Relaxed structures: Sr2MgAg4Ga3

In Sr2MgAg4Ga3, every Mg atom was replaced by Zn, Cd or In. Each began in the structure of Sr2MgAg4Ga3, and the atoms and the lattice relaxed within its symmetry.

Sr2MgAg4Ga3 (P-4m2), relaxed in PBEsol (GPAW):
{"group": "P-4m2", "cell": {"a": 4.43, "c": 11.123}, "sites": [["Ag", "1c", 0.5, 0.5, 0.5], ["Ag", "1d", 0, 0, 0.5], ["Ag", "2g", 0, 0.5, 0.8584], ["Ga", "1b", 0.5, 0.5, 0], ["Ga", "2g", 0, 0.5, 0.6255], ["Mg", "1a", 0, 0, 0], ["Sr", "2g", 0, 0.5, 0.2607]]}

Sr2MgAg4Ga3 (P-4m2), relaxed in optB86b-vdW (VASP):
{"group": "P-4m2", "cell": {"a": 4.451, "c": 11.236}, "sites": [["Ag", "1c", 0.5, 0.5, 0.5], ["Ag", "1d", 0, 0, 0.5], ["Ag", "2g", 0, 0.5, 0.8586], ["Ga", "1b", 0.5, 0.5, 0], ["Ga", "2g", 0, 0.5, 0.6265], ["Mg", "1a", 0, 0, 0], ["Sr", "2g", 0, 0.5, 0.2617]]}

Sr2ZnAg4Ga3 (P-4m2), relaxed in PBEsol (GPAW):
{"group": "P-4m2", "cell": {"a": 4.406, "c": 10.897}, "sites": [["Ag", "1c", 0.5, 0.5, 0.5], ["Ag", "1d", 0, 0, 0.5], ["Ag", "2g", 0, 0.5, 0.8681], ["Ga", "1b", 0.5, 0.5, 0], ["Ga", "2g", 0, 0.5, 0.63], ["Sr", "2g", 0, 0.5, 0.2494], ["Zn", "1a", 0, 0, 0]]}

Sr2CdAg4Ga3 (P-4m2), relaxed in PBEsol (GPAW):
{"group": "P-4m2", "cell": {"a": 4.431, "c": 11.14}, "sites": [["Ag", "1c", 0.5, 0.5, 0.5], ["Ag", "1d", 0, 0, 0.5], ["Ag", "2g", 0, 0.5, 0.8553], ["Cd", "1a", 0, 0, 0], ["Ga", "1b", 0.5, 0.5, 0], ["Ga", "2g", 0, 0.5, 0.6242], ["Sr", "2g", 0, 0.5, 0.2573]]}

Sr2InAg4Ga3 (P-4m2), relaxed in PBEsol (GPAW):
{"group": "P-4m2", "cell": {"a": 4.464, "c": 11.033}, "sites": [["Ag", "1c", 0.5, 0.5, 0.5], ["Ag", "1d", 0, 0, 0.5], ["Ag", "2g", 0, 0.5, 0.8551], ["Ga", "1b", 0.5, 0.5, 0], ["Ga", "2g", 0, 0.5, 0.6223], ["In", "1a", 0, 0, 0], ["Sr", "2g", 0, 0.5, 0.257]]}

Sr2InAg4Ga3 (P-4m2), relaxed in optB86b-vdW (VASP):
{"group": "P-4m2", "cell": {"a": 4.497, "c": 11.131}, "sites": [["Ag", "1c", 0.5, 0.5, 0.5], ["Ag", "1d", 0, 0, 0.5], ["Ag", "2g", 0, 0.5, 0.8538], ["Ga", "1b", 0.5, 0.5, 0], ["Ga", "2g", 0, 0.5, 0.6223], ["In", "1a", 0, 0, 0], ["Sr", "2g", 0, 0.5, 0.2582]]}

Sr2ZnAg4Ga3 (P-4m2), held on the lattice of Sr2MgAg4Ga3, relaxed in r2SCAN (VASP):
{"group": "P-4m2", "cell": {"a": 4.468, "c": 11.221}, "sites": [["Ag", "1c", 0.5, 0.5, 0.5], ["Ag", "1d", 0, 0, 0.5], ["Ag", "2g", 0, 0.5, 0.8684], ["Ga", "1b", 0.5, 0.5, 0], ["Ga", "2g", 0, 0.5, 0.6296], ["Sr", "2g", 0, 0.5, 0.2508], ["Zn", "1a", 0, 0, 0]]}

Sr2ZnAg4Ga3 (P-4m2), held on the lattice of Sr2MgAg4Ga3, relaxed in PBEsol (GPAW):
{"group": "P-4m2", "cell": {"a": 4.43, "c": 11.123}, "sites": [["Ag", "1c", 0.5, 0.5, 0.5], ["Ag", "1d", 0, 0, 0.5], ["Ag", "2g", 0, 0.5, 0.8673], ["Ga", "1b", 0.5, 0.5, 0], ["Ga", "2g", 0, 0.5, 0.6295], ["Sr", "2g", 0, 0.5, 0.2504], ["Zn", "1a", 0, 0, 0]]}
